Relaxed structures: Pt2GeSn

One point defect at a time was put into Pt2GeSn: Pt-on-Sn antisite; Pt vacancy. The perfect cell has 32 atoms. Its lattice was held, and the atoms relaxed.

A neutral Pt-on-Sn antisite in Pt2GeSn (Pmmn), 32-atom cell, relaxed in r2SCAN:
{"group": "Fmm2", "cell": {"a": 10.861, "b": 15.937, "c": 13.797}, "sites": [["Ge", "8b", 0.25, 0.25, 0.3939], ["Ge", "8c", 0, 0.1239, 0.4797], ["Ge", "8c", 0, 0.1258, 0.9802], ["Ge", "8d", 0.2472, 0, 0.3954], ["Pt", "4a", 0, 0, 0.2266], ["Pt", "8d", 0.1235, 0, 0.0491], ["Pt", "8d", 0.1239, 0, 0.554], ["Pt", "16e", 0.1241, 0.2482, 0.5515], ["Pt", "16e", 0.1257, 0.1245, 0.8227], ["Pt", "16e", 0.1266, 0.125, 0.3242], ["Sn", "4a", 0, 0, 0.7284], ["Sn", "8c", 0, 0.249, 0.2286], ["Sn", "16e", 0.2426, 0.1234, 0.1475]]}

A neutral Pt-on-Sn antisite in Pt2GeSn (Pmmn), 32-atom cell, relaxed in PBEsol:
{"group": "Fmm2", "cell": {"a": 10.799, "b": 15.893, "c": 13.747}, "sites": [["Ge", "8b", 0.25, 0.25, 0.3933], ["Ge", "8c", 0, 0.1236, 0.4802], ["Ge", "8c", 0, 0.1262, 0.981], ["Ge", "8d", 0.2469, 0, 0.3948], ["Pt", "4a", 0, 0, 0.2258], ["Pt", "8d", 0.1234, 0, 0.0487], ["Pt", "8d", 0.1241, 0, 0.5539], ["Pt", "16e", 0.1242, 0.2478, 0.5512], ["Pt", "16e", 0.1257, 0.1245, 0.8233], ["Pt", "16e", 0.1261, 0.1245, 0.3241], ["Sn", "4a", 0, 0, 0.7284], ["Sn", "8c", 0, 0.2492, 0.2284], ["Sn", "16e", 0.2422, 0.1233, 0.1477]]}

A neutral Pt vacancy in Pt2GeSn (Pmmn), 32-atom cell, relaxed in r2SCAN:
31
Lattice="-0.036 5.4307 6.8982 -0.036 -5.4307 6.8982 7.9686 5.4307 0.0416" pbc="T T T"
Pt 5 2.715 1.573
Sn 3.004 4.088 2.901
Sn 7.051 4.074 2.867
Sn 0.975 1.409 3.982
Sn 4.987 1.362 4.041
Pt 2.929 -0.012 5.246
Pt 6.977 5.419 5.267
Pt 2.982 2.73 5.358
Pt 6.925 2.735 5.373
Pt 2.909 5.417 5.413
Pt 6.923 8.161 5.379
Ge 0.963 -1.357 6.342
Ge 4.924 -1.321 6.33
Ge 4.971 4.11 6.33
Ge 0.963 4.037 6.367
Ge 2.965 1.267 7.486
Ge 6.918 6.697 7.506
Ge 2.891 6.817 7.536
Ge 6.991 1.387 7.557
Pt 0.952 -2.823 8.495
Pt 0.952 -0.004 8.513
Pt 5.045 0.028 8.508
Pt 0.952 2.726 8.466
Pt 4.909 2.715 8.471
Pt 4.827 5.459 8.507
Sn 2.845 4.074 9.744
Sn 6.89 4.088 9.82
Sn 0.939 1.366 10.932
Sn 4.896 1.362 10.939
Pt 2.945 2.735 12.25
Pt 6.959 5.417 12.332

A neutral Pt vacancy in Pt2GeSn (Pmmn), 32-atom cell, relaxed in PBEsol:
31
Lattice="-0.0358 5.3996 6.8732 -0.0358 -5.3996 6.8732 7.9463 5.3996 0.0414" pbc="T T T"
Pt 4.991 2.701 1.558
Sn 2.997 4.059 2.897
Sn 7.039 4.059 2.855
Sn 0.973 1.394 3.959
Sn 4.971 1.358 4.023
Pt 2.921 -0.011 5.232
Pt 2.969 2.712 5.349
Pt 6.958 5.388 5.253
Pt 6.904 2.718 5.358
Pt 2.904 5.387 5.394
Pt 6.908 8.112 5.37
Ge 0.96 -1.351 6.308
Ge 4.911 -1.309 6.298
Ge 0.96 4.026 6.346
Ge 4.956 4.091 6.298
Ge 2.955 1.257 7.467
Ge 6.973 1.374 7.54
Ge 6.9 6.657 7.487
Ge 2.882 6.774 7.518
Pt 0.949 2.698 8.427
Pt 4.89 2.701 8.431
Pt 0.949 -2.796 8.461
Pt 0.949 -0.01 8.479
Pt 5.024 0.026 8.476
Pt 4.821 5.426 8.475
Sn 2.828 4.059 9.706
Sn 6.87 4.059 9.79
Sn 0.937 1.358 10.889
Sn 4.884 1.358 10.896
Pt 2.937 2.718 12.21
Pt 6.937 5.387 12.288
